Relaxed structures: KSc2AgSe4

In KSc2AgSe4, every Se atom was replaced by S or Te. Each began in the structure of KSc2AgSe4, and the atoms and the lattice relaxed within its symmetry.

KSc2AgS4 (P2/m), held on the lattice of KSc2AgSe4, relaxed in PBEsol (GPAW):
{"group": "P2/m", "cell": {"a": 6.721, "b": 3.856, "c": 7.14, "beta": 91.65}, "sites": [["Ag", "1c", 0, 0, 0.5], ["K", "1h", 0.5, 0.5, 0.5], ["S", "2m", 0.3344, 0, 0.1861], ["S", "2n", 0.1512, 0.5, 0.789], ["Sc", "1a", 0, 0, 0], ["Sc", "1e", 0.5, 0.5, 0]]}
